Relaxed structures: ZnSnSe2

In ZnSnSe2, one Sn atom in 8 was replaced by Al, Sb or Au. All runs used one cell of 32 atoms, in which the atoms and the lattice relaxed.

Al substituting for Sn in ZnSnSe2 (Pm), 1 in 8, relaxed in PBEsol (VASP):
32
Lattice="-4.8599 0 7.8058 6.4777 -7.6696 0.5865 6.4777 7.6696 0.5865" pbc="T T T"
Se 2.083 0 1.307
Se 7.856 0 1.303
Zn 6.416 -1.981 1.449
Zn 6.416 1.981 1.449
Se 8.107 -3.729 1.51
Se 8.107 3.729 1.51
Zn 6.971 -5.807 2.094
Zn 6.971 5.807 2.094
Sn 3.783 -4.496 2.967
Sn 3.783 4.496 2.967
Al 3.657 0 3.162
Sn 9.859 0 3.292
Se 4.99 -1.984 3.404
Se 4.99 1.984 3.404
Se -0.573 -1.877 3.655
Se -0.573 1.877 3.655
Se 7.686 0 5.144
Se 2.448 0 5.244
Zn 1.155 -2.113 5.299
Zn 1.155 2.113 5.299
Se 2.644 -4.022 5.433
Se 2.644 4.022 5.433
Sn -1.665 0 6.528
Zn 7.905 -1.735 6.737
Zn 7.905 1.735 6.737
Sn 4.723 0 6.963
Sn 4.867 -3.262 7.185
Sn 4.867 3.262 7.185
Se -0.11 -2.049 7.376
Se -0.11 2.049 7.376
Se 0.285 -5.929 8.25
Se 0.285 5.929 8.25

Sb substituting for Sn in ZnSnSe2 (Pm), 1 in 8, spin-polarized, relaxed in PBEsol (VASP):
32
Lattice="-4.872 0 7.2809 6.5202 -8.1198 0.5604 6.5202 8.1198 0.5604" pbc="T T T"
Se 1.487 0 0.891
Se 8.092 0 1.473
Se 8.07 -4.022 1.566
Se 8.07 4.022 1.566
Zn 6.718 -6.018 1.683
Zn 6.726 -1.987 1.698
Zn 6.726 1.987 1.698
Zn 6.718 6.018 1.683
Sb 3.674 0 2.62
Sn 4.053 -3.916 2.763
Sn 4.053 3.916 2.763
Sn 10.571 0 3.25
Se 5.621 -6.051 3.909
Se 5.661 -1.911 3.935
Se 5.661 1.911 3.935
Se 5.621 6.051 3.909
Se 2.3 0 4.849
Se 2.39 -4.04 4.923
Se 2.39 4.04 4.923
Zn 0.993 -2.075 4.997
Zn 0.993 2.075 4.997
Se 8.915 0 5.435
Zn 7.581 -2.043 5.526
Zn 7.581 2.043 5.526
Sn -1.61 0 5.99
Sn 4.936 0 6.599
Sn 4.902 -4.051 6.693
Sn 4.902 4.051 6.693
Se -0.03 -1.996 7.275
Se -0.03 1.996 7.275
Se 6.521 -2.015 7.812
Se 6.521 2.015 7.812

Au substituting for Sn in ZnSnSe2 (Pm), 1 in 8, relaxed in PBEsol (VASP):
32
Lattice="-4.9065 0 7.1916 6.5816 -8.097 0.5668 6.5816 8.097 0.5668" pbc="T T T"
Se 1.256 0 0.184
Se 8.135 0 1.083
Zn 6.889 -6.037 1.749
Zn 6.807 -1.956 1.679
Zn 6.807 1.956 1.679
Zn 6.889 6.037 1.749
Se 8.207 -3.993 1.829
Se 8.207 3.993 1.829
Au 2.147 0 2.404
Sn 10.519 0 2.417
Sn 4.203 -4 2.976
Sn 4.203 4 2.976
Se 5.833 -6.052 4.011
Se 5.872 -2.016 3.993
Se 5.872 2.016 3.993
Se 5.833 6.052 4.011
Se 2.37 0 4.784
Se 9 0 5.02
Se 2.548 -4.051 5.145
Se 2.548 4.051 5.145
Zn 1.097 -2.104 5.187
Sn -1.669 0 5.248
Zn 1.097 2.104 5.187
Zn 7.766 -2.038 5.6
Zn 7.766 2.038 5.6
Sn 4.977 0 5.703
Sn 5.047 -4.137 6.935
Sn 5.047 4.137 6.935
Se -0.045 -1.848 7.342
Se -0.045 1.848 7.342
Se 6.625 -2.064 7.867
Se 6.625 2.064 7.867
